Crystal record: RhCu (P4mm)

RhCu was built from PtCu (P4mm; itself made from Cu by substitution) by replacing Pt by Rh.

Structure relaxed by r2SCAN in our DFT code. Relaxed separately: the hybrid HSE06 (our DFT code).

Computing times, on virtual CPUs of a shared AMD EPYC server
Method | k-points | One run
r2SCAN (our DFT code) | 13×13×3 | 61 s on 1 CPU
r2SCAN+SOC (our DFT code) | 13×13×3 | 1.9 min on 1 CPU
HSE06 (our DFT code) | 11×11×3 | 78 s on 4 CPUs
HSE12 (our DFT code) | 11×11×3 | 70 s on 4 CPUs
One run is the wall time to compute the 6-atom cell from scratch, at fixed geometry with those k-points, plus any analysis of its bands, orbitals and charges, which differs between methods.

The plasma energy is the unscreened one, from the bands' slopes on the Fermi surface, which was sampled on a fine grid of its own, and not on the k-mesh. It is not the plasmon's energy, which is shifted by transitions between bands. Among metals that have been measured, Drude fits to optical data mostly come within 10% of such values for simple and noble metals. They are up to about 40% lower for transition metals and their compounds, and lower still for strongly correlated ones. The mean over directions is a root mean square. The resistivity is only the part that phonons cause in a perfect, ordered crystal, by the Boltzmann equation with harmonic phonons and no thermal expansion. In tests, half of 74 compounds measured 1.1 to 2 times r2SCAN's value, or 1.2 to 2.1 times PBEsol's, in part from their defects. A quarter measured more, carbides often several times as much, and a few about a third less than was computed. The mean over directions is the inverse of the mean conductivity, and is near a polycrystal's value. HSE06 tends to make a metal's bands too wide and its moments too large, so a GGA is often nearer to measurement.

The crystal is tetragonal (P4mm). Its primitive cell in fractional coordinates:
a, b, c = 2.674, 2.674, 10.679 Å; α, β, γ = 90°, 90°, 90°
Cu 0 0 0.0093
Cu 0.5 0.5 0.1612
Cu 0.5 0.5 0.4956
Rh 0 0 0.3281
Rh 0 0 0.6674
Rh 0.5 0.5 0.8384

Formation energy (eV/atom): r2SCAN gives 0.070, HSE06 gives 0.081
Volume per atom (Å³): r2SCAN gives 12.73, HSE06 gives 12.86
Resistivity from phonons at 300 K (mean over directions), in μΩ cm: r2SCAN gives 17.3
Drude plasma energy (mean over directions), in eV: r2SCAN gives 5.01

It has no band gap in r2SCAN, and the states at the Fermi level are mainly Rh d. It has none in HSE06 or HSE12 either. BLYP in the program VASP disagrees on the volume per atom, giving 13.96 Å³. Local-orbital vdW-DF in the program SIESTA disagrees on the volume per atom, giving 13.84 Å³.

At 0 K, r2SCAN finds no imaginary vibration in a supercell of 300 atoms. In r2SCAN it is unstable against its elements.